Computed properties of Sr4Pd4Sb3As (Imm2)

This crystal was modelled from SrPdP (P63/mmc) by replacing P by Sb, then replacing 25% of the Sb by As in an ordered pattern.

The DFT code relaxed the cell in r2SCAN, with the DFT code's soft PAW datasets, plane waves to 500 eV, Gaussian smearing of 0.1 eV. A copy was also relaxed with the hybrid HSE06, PBEsol and the machine-learned potential PET-OMAD-S.

Computing times, on virtual CPUs of a shared AMD EPYC server
Method | k-points | One run
r2SCAN | 7×7×7 | 3 min on 2 CPUs
PBEsol | 7×7×7 | 3.5 min on 1 CPU
r2SCAN+rVV10 | 7×7×7 | 1.7 min on 2 CPUs
HSE06 | 7×7×7 | 1.7 min on 16 CPUs
PET-OMAD-S | n/a | under 1 s on 1 CPU
One run is the wall time to compute the 12-atom cell from scratch, at fixed geometry with those k-points, plus any analysis of its bands, orbitals and charges, which differs between methods.

HSE06 tends to make a metal's bands too wide and its moments too large, so a GGA is often nearer to measurement. The density of states is a broadened average over interpolated bands, and can be 20% or more from the value at the Fermi level itself.

Property | r2SCAN | HSE06 | PBEsol | PET-OMAD-S
Formation energy (eV/atom) | −1.026 | −1.062 | −0.902 | −0.900
Volume per atom (Å³) | 26.52 | 26.58 | 25.68 | 25.74
Bulk modulus (GPa) | n/a | n/a | 62 | 59
Density of states within 0.4 eV of E_F (states/eV per atom) | 0.61 | 0.45 | 0.66 | n/a

It has no band gap in r2SCAN, and the states at the Fermi level are mainly Sb p and Pd d. It has none in HSE06 either. With 9×9×9 k-points in place of 7×7×7, r2SCAN gives a density of states within 0.4 eV of E_F of 0.66 states/eV per atom.

At 0 K, r2SCAN finds no imaginary vibration at the zone centre. Its r2SCAN energy of mixing from SrPdSb and SrPdAs in the P63/mmc structure is +8 meV/atom.

Orthorhombic, Imm2 (No. 44), with a = 4.472 Å, b = 18.418 Å, c = 7.728 Å
As 2b (1/2, 0, 0.172)
Sb 2a (0, 0, 0.664), 4d (0, 0.2525, 0.333)
Sr 4d (0, 0.1205, 0.007), 4d (0, 0.3773, 0.991)
Pd 4d (0, 0.2493, 0.667), 2a (0, 0, 0.320), 2b (0, 1/2, 0.348)